Relaxed structures from a DFT study of B on Ta's site in LiTaO3 (R3c)

They can include metastable forms and reference structures, such as a clean host or a free molecule. Learned potentials proposed many of the starting structures, and made any amorphous part.

A periodic cell (BLi38O114Ta37, charge +4), relaxed in r2SCAN:
190
Lattice="7.706 10.3812 4.6005 12.8434 -1.483 -4.6005 -5.1374 11.8642 -4.6005" pbc="T T T"
O 8.289 9.125 -7.633
B 7.722 10.381 -7.63
O 6.342 10.521 -7.619
O 8.525 11.502 -7.59
Li 10.229 8.864 -7.014
Li 5.152 8.965 -6.968
Li 7.752 13.294 -6.97
Ta 10.283 5.988 -6.173
Ta 2.552 10.398 -6.187
Ta 10.239 14.807 -6.171
O 9.611 7.607 -5.256
O 12.169 3.039 -5.211
O 9.27 4.672 -5.208
O 6.817 5.743 -5.198
O 11.894 5.767 -5.167
O 4.594 7.532 -5.235
O 1.561 9.057 -5.216
O 11.729 9.123 -5.199
O 4.217 10.15 -5.201
O -0.902 10.187 -5.204
O 1.922 11.91 -5.209
O 12.193 11.936 -5.202
O 9.202 13.417 -5.243
O 4.098 13.488 -5.211
O 6.78 14.471 -5.207
O 11.882 14.608 -5.203
O 9.598 16.323 -5.18
O 11.842 17.917 -5.21
O 6.894 9.268 -5.117
O 7.588 10.378 -5.021
O 6.857 11.463 -4.983
Li 10.264 3.011 -4.588
Li 12.906 7.395 -4.571
Li 0.01 11.851 -4.573
Li 7.67 16.32 -4.573
Li 12.841 16.29 -4.6
Li 7.79 7.355 -4.485
Li 4.9 11.83 -4.461
Li 10.374 12.035 -4.413
Ta 10.297 0.026 -3.949
Ta 7.718 4.431 -3.871
Ta -2.552 13.319 -3.946
Ta 2.524 13.376 -3.866
Ta 12.862 13.361 -3.877
Ta 10.294 17.765 -3.878
Ta 15.386 17.811 -3.943
Ta 12.814 4.448 -3.837
Ta 10.369 8.743 -3.763
Ta 0.041 8.9 -3.844
Ta 4.932 8.884 -3.805
Ta 7.778 13.446 -3.793
O 6.154 7.633 -2.983
O 8.633 8.711 -2.956
O 10.857 10.43 -3.004
O 8.712 11.99 -2.957
O 8.715 -0.273 -2.898
O 5.773 1.529 -2.921
O 10.953 1.481 -2.89
O 3.573 3.136 -2.927
O 8.728 3.104 -2.921
O 13.81 3.115 -2.888
O 6.07 4.242 -2.9
O 11.184 4.216 -2.879
O 3.222 5.987 -2.863
O 8.353 5.988 -2.917
O 13.495 5.966 -2.88
O -1.638 8.717 -2.909
O 13.728 8.672 -2.918
O 0.631 10.444 -2.888
O 5.773 10.42 -2.946
O 16.046 10.436 -2.915
O -1.623 12.009 -2.898
O 3.559 12.043 -2.917
O 13.848 12.041 -2.9
O 0.879 13.147 -2.908
O 6.083 13.113 -2.946
O 11.197 13.144 -2.92
O 16.334 13.149 -2.91
O -2.015 14.824 -2.896
O 3.201 14.884 -2.903
O 8.414 14.888 -2.872
O 13.501 14.918 -2.925
O 1.002 16.488 -2.914
O 6.175 16.464 -2.927
O 16.411 16.59 -2.893
O 3.492 17.592 -2.915
O 8.665 17.599 -2.851
O 13.78 17.65 -2.901
O 11.266 7.459 -2.84
O 0.955 7.577 -2.832
O 3.417 8.767 -2.798
O 11.273 16.496 -2.838
O 10.915 19.263 -2.843
Li 7.701 1.468 -2.265
Li 5.138 5.938 -2.255
Li 15.423 5.898 -2.305
Li 12.826 10.383 -2.281
Li 5.134 14.833 -2.271
Li -0.033 14.851 -2.267
Li 15.459 14.855 -2.263
Li 7.721 19.3 -2.281
Li 10.247 5.84 -2.183
Li -0.039 5.937 -2.245
Li 2.512 10.445 -2.184
Li 7.709 10.375 -2.227
Li 10.333 14.84 -2.194
Ta 10.263 2.913 -1.57
Ta -0.004 3.023 -1.596
Ta 5.126 2.98 -1.597
Ta 7.699 7.41 -1.587
Ta 17.944 7.396 -1.594
Ta -0.04 11.887 -1.572
Ta 5.115 11.895 -1.566
Ta 10.272 11.875 -1.572
Ta 15.407 11.863 -1.584
Ta 2.57 16.322 -1.586
Ta 12.915 16.312 -1.582
Ta 5.185 20.741 -1.585
Ta 2.51 7.369 -1.535
Ta 12.913 7.391 -1.513
Ta 7.669 16.366 -1.529
Li 10.301 17.791 -0.871
O 1.925 0.062 -0.69
O 19.528 10.542 -0.693
O 11.929 11.631 -0.655
O 1.651 20.553 -0.69
O 4.117 1.634 -0.605
O 1.605 2.767 -0.584
O 6.766 2.755 -0.611
O 4.479 4.479 -0.606
O 9.67 4.466 -0.602
O 1.535 6.062 -0.575
O 6.673 6.111 -0.647
O 11.868 6.088 -0.579
O 4.184 7.196 -0.599
O 9.34 7.194 -0.616
O 14.539 7.224 -0.579
O 1.917 8.932 -0.572
O 12.211 8.932 -0.625
O 17.338 8.909 -0.581
O 7.045 8.955 -0.648
O 9.276 10.532 -0.633
O 14.426 10.545 -0.612
O 4.122 10.565 -0.611
O 1.6 11.642 -0.604
O 6.781 11.674 -0.636
O 17.074 11.654 -0.595
O 4.492 13.422 -0.629
O 9.65 13.393 -0.615
O 14.787 13.407 -0.613
O 1.557 15.013 -0.607
O 6.696 15.003 -0.611
O 11.859 15.045 -0.594
O 4.209 16.135 -0.611
O 9.349 16.108 -0.616
O 1.92 17.869 -0.603
O 7.035 17.859 -0.58
O 4.153 19.462 -0.6
Li 7.695 4.455 0.02
Li 5.112 8.878 0.023
Li 10.292 8.894 0.048
Li 2.562 13.349 0.034
Li 7.703 13.371 0.042
Li 12.839 13.351 0.027
Li 2.544 4.433 0.059
Li 15.435 8.917 0.059
Li 5.127 17.838 0.073
Ta 5.105 5.925 0.722
Ta 10.275 5.925 0.726
Ta 2.543 10.38 0.732
Ta 7.701 10.382 0.663
Ta 12.85 10.385 0.708
Ta 5.128 14.872 0.731
Ta 10.292 14.884 0.735
O 3.465 5.673 1.702
O 5.751 7.458 1.664
O 10.923 7.462 1.679
O 3.561 9.063 1.69
O 8.685 9.099 1.712
O 13.884 9.068 1.668
O 6.092 10.173 1.716
O 11.207 10.158 1.657
O 8.317 11.883 1.712
O 6.14 13.546 1.667
O 8.632 14.631 1.68
O 5.744 16.411 1.707
Li 7.68 7.443 2.278
Li 10.263 11.837 2.264
Li 5.164 11.883 2.267
Li 7.708 10.384 3.445

A periodic cell (BLi38O114Ta37, charge -1, atomic moments summing to 0.8 μB), relaxed in r2SCAN:
190
Lattice="7.706 10.3812 4.6005 12.8434 -1.483 -4.6005 -5.1374 11.8642 -4.6005" pbc="T T T"
Li 7.7 10.404 -8.723
O 8.568 8.862 -7.786
O 6.064 10.472 -7.637
O 8.641 11.757 -7.623
Li 5.315 8.984 -6.796
Li 10.177 9.025 -6.764
Li 7.658 13.124 -6.808
Ta 10.268 5.941 -6.178
Ta 2.596 10.364 -6.19
Ta 10.26 14.797 -6.18
O 12.207 3.019 -5.222
O 9.285 4.603 -5.213
O 6.808 5.731 -5.223
O 11.909 5.725 -5.215
O 4.589 7.502 -5.22
O 9.608 7.468 -5.216
O 1.573 9.055 -5.213
O 11.747 9.107 -5.219
O -0.919 10.163 -5.219
O 4.229 10.174 -5.199
O 1.917 11.892 -5.212
O 12.183 11.924 -5.215
O 4.135 13.47 -5.22
O 9.279 13.482 -5.188
O 6.787 14.501 -5.217
O 11.915 14.619 -5.217
O 9.631 16.345 -5.213
O 11.823 17.946 -5.227
O 6.855 9.264 -5.059
O 9.091 10.174 -5.07
B 7.708 10.37 -5.102
O 7.182 11.662 -5.031
Li 10.281 2.935 -4.567
Li 2.604 7.426 -4.567
Li 12.809 7.43 -4.57
Li 7.701 7.462 -4.592
Li 5.197 11.824 -4.618
Li 10.226 11.811 -4.615
Li -0.021 11.864 -4.563
Li 7.706 16.262 -4.567
Li 12.791 16.286 -4.593
Ta 15.366 17.658 -3.959
Ta 10.295 -0.075 -3.858
Ta 7.718 4.446 -3.873
Ta 12.842 4.428 -3.871
Ta -0.002 8.895 -3.877
Ta 5.168 8.916 -3.855
Ta 10.234 8.9 -3.852
Ta 2.561 13.301 -3.902
Ta 7.716 13.295 -3.853
Ta 12.829 13.348 -3.872
Ta -2.621 13.367 -3.855
Ta 10.278 17.792 -3.884
O 8.592 -0.216 -2.921
O 5.797 1.526 -2.932
O 10.912 1.504 -2.901
O 3.59 3.134 -2.932
O 8.711 3.113 -2.914
O 13.836 3.12 -2.9
O 6.072 4.248 -2.933
O 11.201 4.225 -2.905
O 3.221 5.992 -2.926
O 8.361 5.971 -2.902
O 13.475 5.976 -2.919
O 1.008 7.573 -2.918
O 6.154 7.565 -2.913
O 11.246 7.574 -2.907
O -1.646 8.679 -2.915
O 3.512 8.7 -2.908
O 13.738 8.683 -2.926
O 0.631 10.423 -2.908
O 10.911 10.437 -2.92
O 16.034 10.43 -2.932
O -1.57 12.031 -2.902
O 3.561 12.013 -2.899
O 13.831 12.031 -2.928
O 0.92 13.142 -2.917
O 6.052 13.122 -2.907
O 16.324 13.141 -2.929
O 11.201 13.151 -2.89
O 8.355 14.846 -2.905
O -1.897 14.913 -2.926
O 3.227 14.854 -2.935
O 13.498 14.902 -2.936
O 6.154 16.449 -2.92
O 16.401 16.415 -2.932
O 1.003 16.454 -2.929
O 11.304 16.487 -2.913
O 3.49 17.573 -2.922
O 8.633 17.574 -2.917
O 13.811 17.634 -2.88
O 10.919 19.312 -2.907
O 8.625 8.687 -2.846
O 5.78 10.419 -2.844
O 8.712 12.017 -2.836
Li 7.707 1.467 -2.277
Li -0.007 5.931 -2.254
Li 5.139 5.922 -2.26
Li 15.404 5.917 -2.259
Li 2.555 10.375 -2.251
Li 12.841 10.38 -2.266
Li -0.013 14.831 -2.269
Li 5.156 14.812 -2.264
Li 10.281 14.836 -2.257
Li 7.706 19.264 -2.253
Li 10.275 5.906 -2.249
Li 15.412 14.802 -2.245
Li 7.706 10.371 -2.147
Ta 0.01 2.948 -1.559
Ta 10.282 2.918 -1.594
Ta 5.145 2.954 -1.569
Ta 2.568 7.415 -1.575
Ta 7.703 7.396 -1.557
Ta 12.837 7.405 -1.577
Ta 17.973 7.419 -1.574
Ta -0.032 11.877 -1.594
Ta 5.131 11.865 -1.557
Ta 10.282 11.858 -1.553
Ta 15.423 11.865 -1.569
Ta 2.589 16.238 -1.621
Ta 7.718 16.299 -1.576
Ta 12.862 16.306 -1.572
Ta 5.146 20.794 -1.579
O 4.176 1.635 -0.654
O 1.692 2.793 -0.675
O 17.289 8.958 -0.677
O 17.047 11.676 -0.651
O 1.895 17.799 -0.661
O 1.961 0.066 -0.643
O 6.808 2.753 -0.626
O 4.498 4.5 -0.63
O 9.662 4.461 -0.61
O 1.572 6.092 -0.61
O 6.702 6.073 -0.608
O 11.846 6.075 -0.614
O 4.216 7.203 -0.622
O 9.356 7.184 -0.603
O 14.483 7.209 -0.614
O 1.907 8.943 -0.628
O 7.067 8.936 -0.594
O 12.192 8.935 -0.618
O 4.118 10.544 -0.604
O 9.278 10.538 -0.588
O 14.402 10.528 -0.627
O 19.535 10.561 -0.626
O 1.612 11.641 -0.616
O 6.779 11.653 -0.591
O 11.937 11.652 -0.609
O 4.481 13.403 -0.612
O 9.648 13.399 -0.6
O 14.763 13.404 -0.627
O 1.564 14.972 -0.628
O 6.706 14.984 -0.616
O 11.857 15.011 -0.61
O 4.22 16.105 -0.631
O 9.374 16.108 -0.628
O 7.069 17.831 -0.618
O 4.14 19.433 -0.606
O 1.617 20.491 -0.64
Li 2.589 4.447 0.033
Li 7.72 4.433 0.014
Li 5.129 8.892 0.045
Li 10.275 8.88 0.047
Li 15.407 8.905 0.032
Li 12.851 13.349 0.049
Li 5.162 17.773 0.038
Li 2.551 13.328 0.05
Li 7.711 13.345 0.052
Ta 5.124 5.92 0.73
Ta 10.283 5.913 0.728
Ta 2.553 10.374 0.724
Ta 12.864 10.372 0.723
Ta 5.138 14.825 0.734
Ta 10.266 14.831 0.739
Ta 7.704 10.377 0.752
O 3.482 5.725 1.685
O 10.916 7.442 1.692
O 5.767 7.459 1.665
O 3.551 9.043 1.667
O 8.708 9.043 1.693
O 13.842 9.041 1.686
O 6.048 10.174 1.686
O 11.199 10.16 1.675
O 8.359 11.915 1.684
O 6.144 13.509 1.677
O 8.622 14.638 1.672
O 5.781 16.361 1.681
Li 7.685 7.404 2.294
Li 5.122 11.871 2.355
Li 10.295 11.877 2.352

A periodic cell (BLi38O114Ta37, charge +1, atomic moments summing to 0.9 μB), relaxed in r2SCAN:
190
Lattice="7.706 10.3812 4.6005 12.8434 -1.483 -4.6005 -5.1374 11.8642 -4.6005" pbc="T T T"
Li 7.738 10.262 -8.977
O 8.513 8.871 -7.705
O 8.539 11.722 -7.383
O 6.347 10.732 -7.33
Li 5.181 8.962 -6.952
Li 10.247 8.871 -6.93
Li 7.693 13.549 -6.827
B 7.466 11.217 -6.511
Ta 10.272 5.911 -6.184
Ta 2.593 10.368 -6.18
Ta 10.308 14.86 -6.175
O 8.032 9.973 -5.658
O 7.073 12.074 -5.434
O 4.325 10.14 -5.254
O 12.202 3.017 -5.209
O 9.292 4.606 -5.198
O 6.823 5.725 -5.211
O 11.94 5.733 -5.222
O 4.627 7.545 -5.218
O 9.637 7.478 -5.231
O 1.614 9.054 -5.196
O 11.779 9.092 -5.213
O -0.912 10.167 -5.218
O 9.272 10.245 -5.218
O 1.957 11.89 -5.218
O 12.2 11.928 -5.213
O 4.145 13.506 -5.211
O 9.302 13.56 -5.204
O 11.95 14.641 -5.215
O 6.786 14.689 -5.224
O 9.655 16.391 -5.217
O 11.862 17.956 -5.21
Li 10.278 2.969 -4.55
Li 2.53 7.363 -4.588
Li 12.859 7.42 -4.565
Li 5.211 11.85 -4.649
Li -0.01 11.869 -4.567
Li 7.728 16.325 -4.555
Li 12.881 16.327 -4.575
Li 7.822 7.277 -4.453
Li 10.288 11.967 -4.545
Ta 10.328 0.044 -3.864
Ta 7.697 4.427 -3.855
Ta 12.809 4.465 -3.856
Ta 0 8.89 -3.874
Ta 2.578 13.336 -3.87
Ta 7.706 13.338 -3.932
Ta 12.872 13.354 -3.879
Ta 10.303 17.787 -3.862
Ta 15.474 17.791 -3.866
Ta 10.319 8.812 -3.832
Ta 4.964 8.914 -3.781
Ta -2.65 13.339 -3.817
O 6.163 7.638 -2.998
O 8.609 8.693 -2.97
O 5.824 10.422 -2.985
O 10.894 10.418 -2.956
O 8.716 12.026 -2.965
O 6.057 13.105 -2.972
O 1.017 16.467 -2.952
O 8.697 -0.221 -2.889
O 5.768 1.522 -2.902
O 10.927 1.603 -2.945
O 3.575 3.126 -2.916
O 8.701 3.116 -2.9
O 13.855 3.172 -2.9
O 6.06 4.233 -2.905
O 11.177 4.272 -2.91
O 3.214 6.022 -2.941
O 8.345 5.986 -2.927
O 13.497 5.99 -2.91
O 11.27 7.527 -2.882
O 1.005 7.57 -2.901
O -1.637 8.671 -2.925
O 13.755 8.688 -2.919
O 3.405 8.764 -2.86
O 0.617 10.429 -2.901
O 16.064 10.42 -2.906
O -1.607 12.041 -2.885
O 3.56 11.997 -2.912
O 13.863 12.028 -2.908
O 0.913 13.124 -2.92
O 11.215 13.139 -2.926
O 16.352 13.121 -2.916
O -1.948 14.878 -2.907
O 3.225 14.858 -2.929
O 8.334 14.87 -2.943
O 13.512 14.892 -2.91
O 16.444 16.41 -2.921
O 6.137 16.483 -2.913
O 11.304 16.486 -2.889
O 3.493 17.58 -2.934
O 8.648 17.589 -2.917
O 13.802 17.632 -2.886
O 10.956 19.33 -2.917
Li 7.706 1.471 -2.25
Li -0.008 5.918 -2.263
Li 5.144 5.933 -2.281
Li 15.435 5.935 -2.256
Li 7.717 10.386 -2.29
Li 12.844 10.38 -2.265
Li 0.001 14.828 -2.285
Li 5.146 14.819 -2.28
Li 10.281 14.829 -2.271
Li 15.443 14.808 -2.256
Li 7.712 19.276 -2.26
Li 10.254 5.913 -2.218
Li 2.502 10.433 -2.185
Ta -0.003 2.97 -1.572
Ta 10.259 2.985 -1.553
Ta 7.71 7.435 -1.578
Ta 18.02 7.406 -1.562
Ta -0.011 11.882 -1.579
Ta 5.143 11.859 -1.597
Ta 10.281 11.862 -1.589
Ta 15.424 11.856 -1.569
Ta 2.576 16.315 -1.579
Ta 7.711 16.294 -1.593
Ta 12.903 16.326 -1.588
Ta 5.13 20.756 -1.562
Ta 5.113 2.945 -1.546
Ta 2.523 7.364 -1.524
Ta 12.892 7.404 -1.541
O 6.689 6.107 -0.661
O 1.914 17.815 -0.652
O 4.157 19.368 -0.697
O 1.921 0.044 -0.585
O 4.09 1.665 -0.562
O 1.625 2.748 -0.58
O 6.772 2.733 -0.612
O 4.486 4.499 -0.618
O 9.614 4.525 -0.628
O 1.568 6.046 -0.594
O 11.859 6.095 -0.602
O 4.214 7.217 -0.636
O 9.351 7.227 -0.63
O 14.526 7.231 -0.598
O 1.919 8.923 -0.586
O 12.214 8.941 -0.612
O 7.057 8.952 -0.624
O 4.131 10.539 -0.626
O 9.272 10.547 -0.634
O 14.431 10.54 -0.598
O 19.569 10.533 -0.602
O 1.626 11.639 -0.611
O 11.928 11.634 -0.634
O 17.078 11.64 -0.598
O 6.791 11.65 -0.641
O 4.513 13.378 -0.633
O 9.659 13.399 -0.629
O 14.782 13.392 -0.615
O 1.574 14.975 -0.624
O 6.713 14.977 -0.623
O 11.869 15.044 -0.595
O 4.228 16.086 -0.626
O 9.36 16.085 -0.634
O 7.093 17.839 -0.624
O 1.674 20.525 -0.63
O 17.42 8.919 -0.526
Li 7.698 4.446 0.03
Li 2.578 13.336 0.032
Li 7.721 13.34 0.03
Li 12.845 13.346 0.048
Li 5.16 17.771 0.014
Li 2.567 4.416 0.073
Li 5.138 8.899 0.061
Li 10.282 8.908 0.054
Li 15.466 8.908 0.061
Ta 5.151 5.933 0.712
Ta 10.282 5.945 0.731
Ta 2.577 10.37 0.738
Ta 7.709 10.392 0.725
Ta 12.847 10.373 0.733
Ta 5.148 14.826 0.719
Ta 10.288 14.835 0.723
O 3.506 5.739 1.677
O 5.79 7.468 1.667
O 10.929 7.478 1.668
O 3.581 9.069 1.708
O 8.722 9.074 1.676
O 13.887 9.062 1.699
O 6.063 10.182 1.685
O 11.21 10.173 1.695
O 8.358 11.923 1.675
O 6.149 13.499 1.684
O 8.648 14.627 1.694
O 5.801 16.345 1.686
Li 7.719 7.406 2.347
Li 5.154 11.863 2.341
Li 10.269 11.855 2.37

A periodic cell (BLi38O114Ta37, charge +3, atomic moments summing to 0.9 μB), relaxed in r2SCAN:
190
Lattice="7.706 10.3812 4.6005 12.8434 -1.483 -4.6005 -5.1374 11.8642 -4.6005" pbc="T T T"
O 6.341 10.521 -7.665
O 8.286 9.121 -7.644
B 7.717 10.38 -7.636
O 8.527 11.501 -7.615
Li 10.207 8.865 -7.006
Li 5.211 8.995 -6.879
Li 7.742 13.258 -6.922
Ta 10.28 5.977 -6.18
Ta 2.575 10.369 -6.177
Ta 10.238 14.811 -6.17
O 9.606 7.598 -5.264
O 12.174 3.04 -5.231
O 9.266 4.663 -5.221
O 6.806 5.738 -5.208
O 11.897 5.765 -5.185
O 4.595 7.528 -5.212
O 1.571 9.049 -5.213
O 11.721 9.123 -5.208
O -0.9 10.181 -5.226
O 4.223 10.157 -5.197
O 1.931 11.901 -5.222
O 12.192 11.935 -5.211
O 9.214 13.43 -5.244
O 4.103 13.487 -5.22
O 6.777 14.469 -5.228
O 11.889 14.603 -5.219
O 9.613 16.328 -5.192
O 11.832 17.918 -5.224
O 6.83 9.277 -5.134
O 6.906 11.563 -5.083
O 7.596 10.403 -5.018
Li 10.262 3.001 -4.602
Li 2.572 7.391 -4.634
Li 12.917 7.385 -4.573
Li 0.016 11.855 -4.592
Li 7.692 16.325 -4.564
Li 12.825 16.29 -4.604
Li 7.749 7.425 -4.532
Li 4.976 11.838 -4.48
Li 10.371 12.04 -4.428
Ta 10.295 0.012 -3.951
Ta 7.708 4.44 -3.878
Ta 12.817 4.435 -3.854
Ta 0.014 8.918 -3.863
Ta -2.562 13.322 -3.947
Ta 2.532 13.353 -3.873
Ta 12.871 13.375 -3.873
Ta 15.375 17.809 -3.948
Ta 10.361 8.729 -3.772
Ta 5.021 8.917 -3.791
Ta 7.752 13.412 -3.811
Ta 10.302 17.776 -3.844
O 8.63 8.696 -2.955
O 10.855 10.419 -3.009
O 8.715 11.992 -2.955
O 8.713 -0.267 -2.908
O 5.776 1.522 -2.93
O 10.944 1.486 -2.916
O 3.571 3.12 -2.935
O 8.721 3.108 -2.931
O 13.812 3.111 -2.903
O 6.061 4.241 -2.914
O 11.186 4.215 -2.897
O 3.207 6.001 -2.933
O 8.355 5.979 -2.919
O 13.495 5.963 -2.901
O 0.981 7.571 -2.904
O 6.145 7.605 -2.947
O -1.644 8.717 -2.919
O 3.43 8.733 -2.865
O 13.727 8.661 -2.934
O 0.626 10.441 -2.896
O 5.763 10.425 -2.884
O 16.045 10.433 -2.926
O -1.624 12.009 -2.907
O 3.56 12.036 -2.917
O 13.847 12.033 -2.913
O 0.88 13.141 -2.921
O 6.069 13.12 -2.936
O 11.202 13.135 -2.929
O 16.335 13.154 -2.911
O -2.009 14.822 -2.909
O 3.2 14.877 -2.915
O 8.392 14.872 -2.883
O 13.508 14.909 -2.922
O 0.993 16.474 -2.919
O 6.165 16.456 -2.933
O 11.298 16.466 -2.891
O 16.407 16.588 -2.903
O 3.488 17.584 -2.928
O 8.64 17.585 -2.904
O 13.778 17.644 -2.906
O 10.946 19.295 -2.886
O 11.262 7.454 -2.844
Li 7.705 1.458 -2.269
Li -0.031 5.939 -2.276
Li 5.13 5.943 -2.275
Li 15.425 5.886 -2.287
Li 7.709 10.369 -2.287
Li 12.831 10.375 -2.287
Li -0.037 14.844 -2.263
Li 5.139 14.828 -2.275
Li 15.445 14.858 -2.258
Li 7.733 19.295 -2.268
Li 10.25 5.833 -2.185
Li 2.517 10.42 -2.207
Li 10.321 14.849 -2.205
Ta 10.26 2.908 -1.588
Ta -0.002 3.012 -1.605
Ta 5.133 2.967 -1.599
Ta 2.521 7.377 -1.55
Ta 7.7 7.396 -1.587
Ta 17.933 7.389 -1.603
Ta -0.046 11.89 -1.578
Ta 5.12 11.883 -1.567
Ta 10.279 11.861 -1.586
Ta 15.407 11.868 -1.59
Ta 2.57 16.315 -1.596
Ta 12.884 16.338 -1.576
Ta 5.169 20.74 -1.603
Ta 12.92 7.381 -1.522
Ta 7.688 16.362 -1.548
O 1.929 0.055 -0.698
O 19.528 10.549 -0.705
O 11.931 11.623 -0.662
O 1.644 20.544 -0.702
O 4.119 1.628 -0.618
O 1.616 2.769 -0.602
O 6.769 2.751 -0.621
O 4.474 4.475 -0.623
O 9.669 4.463 -0.621
O 1.537 6.066 -0.603
O 6.685 6.091 -0.636
O 11.868 6.077 -0.593
O 4.19 7.185 -0.629
O 9.347 7.187 -0.621
O 14.539 7.211 -0.587
O 1.916 8.932 -0.607
O 7.052 8.945 -0.645
O 12.217 8.925 -0.635
O 17.332 8.916 -0.612
O 9.28 10.526 -0.64
O 14.431 10.537 -0.62
O 4.112 10.563 -0.608
O 1.595 11.639 -0.611
O 6.779 11.684 -0.623
O 17.072 11.652 -0.614
O 4.486 13.423 -0.626
O 9.646 13.388 -0.63
O 14.78 13.4 -0.617
O 1.562 15.004 -0.616
O 6.695 15.014 -0.62
O 11.852 15.029 -0.615
O 4.205 16.136 -0.617
O 9.353 16.105 -0.623
O 1.916 17.862 -0.615
O 7.043 17.863 -0.602
O 4.15 19.458 -0.609
Li 7.702 4.446 0.019
Li 5.109 8.87 0.014
Li 10.302 8.887 0.035
Li 2.562 13.344 0.026
Li 12.842 13.342 0.017
Li 7.69 13.382 0.032
Li 2.549 4.431 0.057
Li 15.439 8.907 0.061
Li 5.127 17.83 0.057
Ta 7.697 10.38 0.65
Ta 5.111 5.91 0.713
Ta 10.278 5.913 0.717
Ta 2.545 10.386 0.721
Ta 12.861 10.369 0.705
Ta 10.288 14.843 0.713
Ta 5.124 14.863 0.715
O 5.742 7.454 1.648
O 11.21 10.149 1.642
O 3.465 5.671 1.684
O 10.921 7.452 1.669
O 3.554 9.054 1.67
O 8.685 9.092 1.704
O 13.883 9.056 1.671
O 6.093 10.169 1.707
O 8.326 11.876 1.709
O 6.144 13.546 1.654
O 8.629 14.626 1.66
O 5.743 16.412 1.695
Li 7.68 7.425 2.259
Li 10.274 11.838 2.255
Li 5.155 11.882 2.254
Li 7.701 10.383 3.445

A periodic cell (BLi16O48Ta15, charge +4), relaxed in r2SCAN:
80
Lattice="5.1374 -8.8982 0 -5.1374 -8.8982 0 -5.1374 -2.9661 -9.201" pbc="T T T"
Li -7.653 -16.115 -9.156
Li -2.691 -16.295 -9.111
Li -4.957 -11.938 -9.126
Ta -7.359 -10.318 -8.715
Ta -2.655 -10.122 -8.656
Ta -5.257 -6.113 -8.65
Ta -5.133 -14.792 -8.422
O -1.411 -12.009 -7.669
O -0.105 -11.93 -7.613
O -1.639 -15.033 -7.5
O -6.719 -11.608 -7.457
O -4.13 -10.571 -7.499
O -7.074 -8.85 -7.484
O -1.889 -8.855 -7.45
O -4.132 -7.17 -7.485
O -4.623 -4.197 -7.496
O -4.134 -16.092 -7.421
O -6.774 -14.99 -7.442
O -4.492 -13.257 -7.449
Li -2.626 -13.468 -6.831
Li -7.643 -13.236 -6.839
Li -5.106 -8.871 -6.811
Li -0.068 -8.705 -6.743
Ta -2.53 -16.315 -6.16
Ta -5.093 -11.8 -6.16
Ta -2.593 -7.357 -6.163
O -3.564 -17.612 -5.187
O -3.079 -14.694 -5.203
O -6.193 -13.074 -5.197
O -3.45 -12.017 -5.185
O -5.749 -10.271 -5.191
O -3.548 -8.691 -5.168
O -0.924 -7.674 -5.186
O -6.034 -7.561 -5.168
O -3.196 -5.831 -5.166
Li -5.115 -14.776 -4.967
O -0.791 -12.906 -4.989
O 1.434 -11.965 -4.982
B 0.049 -11.786 -4.993
O -0.502 -10.516 -5.033
Li 0.03 -14.755 -4.579
Li -7.684 -10.342 -4.649
Li -2.511 -10.34 -4.649
Ta -2.466 -13.274 -3.879
Ta -5.123 -8.85 -3.892
Ta 0.022 -8.892 -3.861
Ta -2.587 -4.354 -3.859
O -1.529 -14.597 -2.863
O -4.187 -13.444 -2.909
O -1.611 -9.057 -2.867
O 0.744 -7.335 -2.911
O -1.553 -5.761 -2.913
O -1.88 -2.878 -2.856
O -1.583 -17.981 -2.829
O 0.999 -13.53 -2.773
O -1.958 -11.774 -2.778
O 1.015 -10.157 -2.793
O -4.129 -10.092 -2.786
O -4.518 -7.346 -2.818
Li -2.603 -7.385 -2.703
Li -2.459 -16.29 -2.525
Li -5.095 -11.731 -2.523
Li 0.002 -11.833 -2.083
Ta 0.058 -5.862 -1.842
Ta 2.557 -10.368 -1.556
Ta 0.03 -14.768 -1.522
Ta -2.517 -10.308 -1.527
Li -5.099 -8.854 -1.042
O -0.627 -13.243 -0.553
O -0.765 -7.272 -0.618
O 1.66 -5.949 -0.6
O -0.719 -4.465 -0.62
O -0.962 -16.123 -0.533
O 1.581 -11.657 -0.536
O -3.578 -11.566 -0.468
O -0.896 -10.528 -0.539
O -3.199 -8.775 -0.505
O 2.024 -8.809 -0.52
O -3.508 -6.141 -0.451
O -0.893 -1.653 -0.549
